Crystal record: LiScNiPb (F-43m)

This crystal was derived from LiScNiSi (F-43m) by replacing Si by Pb.

We optimised the atoms and lattice with plane-wave PBEsol in VASP, keeping the symmetry. We then ran the hybrid HSE06 (our DFT code) on the result. For comparison we relaxed it with the machine-learned potential MACE-MPA-0+D3(BJ) and r2SCAN (our DFT code).

Computing times, on virtual CPUs of a shared AMD EPYC server
Method | k-points | One run
PBEsol (VASP) | 9×9×9 | not given
r2SCAN (our DFT code) | 9×9×9 | 15 s on 1 CPU
mBEEF (VASP) | 9×9×9 | not given
HSE06 (our DFT code) | 4×4×4 | 22 s on 1 CPU
DD-RSH-CAM (our DFT code) | 5×5×5 | 41 s on 1 CPU
RPA@r2SCAN (VASP) | n/a | not given
MACE-MPA-0+D3(BJ) | n/a | under 1 s on 1 CPU
PBEsol+DMFT (w2dynamics) | 16×16×16 | not given
One run is the wall time to compute the 4-atom cell from scratch, at fixed geometry with those k-points, plus any analysis of its bands, orbitals and charges, which differs between methods. One run of DD-RSH-CAM (our DFT code) leaves out the run for its permittivity. Semilocal runs correct the energies, forces and stresses of HSE06 (our DFT code) for a coarse k-mesh, and a single run's time leaves them out. The RPA's time for a cell covers about twenty starts of its program, on the primitive cell and several k-meshes, which count as one run. DMFT's k-points and times are for primitive cells, which can have fewer atoms, and one run covers its bands and all the iterations of its loop.

The properties listed below are for a state with no moment on Ni. Spin-orbit coupling is left out of the properties listed below, though the crystal holds Pb. The HSE06 k-mesh is coarse, which can put its gap about 0.05 eV off.

Band gap (eV): PBEsol gives 0.40, HSE06 gives 0.54, r2SCAN gives 0.45
Formation energy (eV/atom): PBEsol gives −0.450, MACE-MPA-0+D3(BJ) gives −0.478, r2SCAN gives −0.460
Volume per atom (Å³): PBEsol gives 15.93, MACE-MPA-0+D3(BJ) gives 15.59, r2SCAN gives 16.25
Bulk modulus (GPa): PBEsol gives 90, MACE-MPA-0+D3(BJ) gives 107, r2SCAN gives 90
Harmonic-mean electron mass (m_e): HSE06 gives 0.652, r2SCAN gives 1.069
Harmonic-mean hole mass (m_e): PBEsol gives 0.35, HSE06 gives 0.27, r2SCAN gives 0.32
Shear modulus (GPa): PBEsol gives 58, MACE-MPA-0+D3(BJ) gives 69, r2SCAN gives 58
Debye temperature from elasticity (K): PBEsol gives 347, MACE-MPA-0+D3(BJ) gives 376, r2SCAN gives 347

In PBEsol the gap is indirect; the valence edge is mainly Sc d; the conduction edge is mainly Ni d and Sc d. Dynamical mean-field theory (PBEsol+DMFT in w2dynamics; U = 8.5 eV and J = 0.93 eV on Ni d) describes the paramagnet at 600 K. Such results depend on U and J, and a gap is typically 0.6 eV off. The paramagnet is an insulator, whose states are 25% Ni d just below the gap and 22% just above. It has a gap of about 0.3 eV and no large unscreened d moment.

At 0 K, PBEsol finds no imaginary vibration at the zone centre. The RPA's numerical error is about 5 meV per atom in a crystal with a clear gap and 15 in one without, or at times three times that, so it doesn't resolve smaller differences. Its formation energies count from magnetic elements whose own energies can be 0.1 to 0.2 eV per atom off. In RPA@r2SCAN (VASP), at the PBEsol geometry and so with some strain energy, this crystal's formation energy from the elements is −0.453 eV/atom.

The crystal is cubic (F-43m). Its primitive cell in fractional coordinates:
a, b, c = 4.483, 4.483, 4.483 Å; α, β, γ = 60°, 60°, 60°
Li 0 0 0
Pb 0.25 0.25 0.25
Sc 0.75 0.75 0.75
Ni 0.5 0.5 0.5